Relaxed structures: Y2ZrZn3

Films of Y2ZrZn3 with (10-10) faces were cut to different thicknesses. Each has the bulk's composition, and bare surfaces. Indices refer to the conventional cell of the ordered crystal (P-3m1). On the cubic axes of the simpler crystal in which Y and Zr aren't told apart, (10-10) is of the type {211}. The in-plane lattice was held at the bulk's, and all atoms relaxed.

The (10-10) surface of Y2ZrZn3 (P-3m1), 4.2 Å film, relaxed in r2SCAN:
6
Lattice="4.9127 0 0 0 6.0446 0 0 0 15.8021" pbc="T T F"
Y 0 3.933 6.423
Zn 0 0.915 6.8
Zr 2.456 0 7.901
Zn 2.456 3.022 7.901
Zn 0 5.129 9.002
Y 0 2.112 9.379

The (10-10) surface of Y2ZrZn3 (P-3m1), 4.2 Å film, relaxed in PBEsol:
6
Lattice="4.8532 0 0 0 5.9812 0 0 0 15.8021" pbc="T T F"
Y 0 3.928 6.45
Zn 0 0.936 6.777
Zr 2.427 0 7.901
Zn 2.427 2.991 7.901
Zn 0 5.045 9.025
Y 0 2.053 9.352

The (10-10) surface of Y2ZrZn3 (P-3m1), 8.4 Å film, relaxed in r2SCAN:
12
Lattice="4.9127 0 0 0 6.0446 0 0 0 20.0052" pbc="T T F"
Y 0 4.095 6.51
Zn 0 1.054 6.767
Zn 2.456 2.848 7.628
Zr 2.456 0 7.953
Zn 0 5.17 9.281
Y 0 2.093 9.389
Y 2.456 3.951 10.616
Zn 2.456 0.874 10.725
Zr 0 0 12.053
Zn 0 3.197 12.378
Zn 2.456 4.991 13.238
Y 2.456 1.949 13.496

The (10-10) surface of Y2ZrZn3 (P-3m1), 8.4 Å film, relaxed in PBEsol:
12
Lattice="4.8532 0 0 0 5.9812 0 0 0 20.0052" pbc="T T F"
Y 0 4.07 6.554
Zn 0 1.059 6.79
Zn 2.427 2.795 7.64
Zr 2.427 5.945 7.979
Zn 0 5.12 9.307
Y 0 2.078 9.388
Y 2.427 3.903 10.618
Zn 2.427 0.861 10.698
Zr 0 0.036 12.026
Zn 0 3.186 12.365
Zn 2.427 4.922 13.215
Y 2.427 1.912 13.451

The (10-10) surface of Y2ZrZn3 (P-3m1), 12.6 Å film, relaxed in r2SCAN:
18
Lattice="4.9127 0 0 0 6.0446 0 0 0 24.2083" pbc="T T F"
Y 0 4.089 6.464
Zn 0 1.039 6.692
Zn 2.456 2.877 7.625
Zr 2.456 6.033 7.908
Y 0 2.051 9.313
Zn 0 5.136 9.273
Zn 2.456 0.946 10.718
Y 2.456 4.043 10.672
Zr 0 0 12.104
Zn 0 3.022 12.104
Y 2.456 2.002 13.536
Zn 2.456 5.099 13.49
Zn 0 0.908 14.935
Y 0 3.994 14.895
Zr 2.456 0.012 16.3
Zn 2.456 3.167 16.583
Zn 0 5.005 17.516
Y 0 1.956 17.744

The (10-10) surface of Y2ZrZn3 (P-3m1), 12.6 Å film, relaxed in PBEsol:
18
Lattice="4.8532 0 0 0 5.9812 0 0 0 24.2083" pbc="T T F"
Y 0 4.088 6.548
Zn 0 1.067 6.739
Zn 2.427 2.842 7.668
Zr 2.427 5.964 7.98
Y 0 2.033 9.346
Zn 0 5.084 9.323
Zn 2.427 0.933 10.736
Y 2.427 3.994 10.686
Zr 0 0 12.104
Zn 0 2.991 12.104
Y 2.427 1.988 13.522
Zn 2.427 5.048 13.473
Zn 0 0.897 14.885
Y 0 3.948 14.862
Zr 2.427 0.017 16.228
Zn 2.427 3.14 16.54
Zn 0 4.914 17.47
Y 0 1.893 17.661

The (10-10) surface of Y2ZrZn3 (P-3m1), 16.8 Å film, relaxed in r2SCAN:
24
Lattice="4.9127 0 0 0 6.0446 0 0 0 28.4114" pbc="T T F"
Y 0 4.083 6.428
Zn 0 1.041 6.689
Zn 2.456 2.872 7.594
Zr 2.456 6.039 7.858
Zn 0 5.18 9.232
Y 0 2.096 9.308
Zn 2.456 0.948 10.644
Y 2.456 4.063 10.638
Zr 0 0.007 12.082
Zn 0 3.058 12.128
Y 2.456 1.959 13.465
Zn 2.456 5.052 13.488
Zn 0 0.993 14.924
Y 0 4.086 14.946
Zn 2.456 2.987 16.283
Zr 2.456 6.037 16.329
Y 0 1.982 17.773
Zn 0 5.097 17.767
Y 2.456 3.949 19.103
Zn 2.456 0.864 19.179
Zr 0 0.006 20.554
Zn 0 3.172 20.818
Zn 2.456 5.003 21.723
Y 2.456 1.961 21.983

The (10-10) surface of Y2ZrZn3 (P-3m1), 16.8 Å film, relaxed in PBEsol:
24
Lattice="4.8532 0 0 0 5.9812 0 0 0 28.4114" pbc="T T F"
Y 0 4.093 6.542
Zn 0 1.078 6.756
Zn 2.427 2.843 7.663
Zr 2.427 5.971 7.959
Zn 0 5.125 9.316
Y 0 2.078 9.361
Zn 2.427 0.931 10.69
Y 2.427 4.008 10.682
Zr 0 0.023 12.111
Zn 0 3.041 12.151
Y 2.427 1.937 13.483
Zn 2.427 4.995 13.483
Zn 0 0.986 14.928
Y 0 4.044 14.928
Zn 2.427 2.941 16.261
Zr 2.427 5.958 16.3
Y 0 1.973 17.729
Zn 0 5.05 17.721
Zn 2.427 0.856 19.096
Y 2.427 3.904 19.051
Zr 0 0.01 20.452
Zn 0 3.138 20.748
Zn 2.427 4.903 21.655
Y 2.427 1.888 21.869
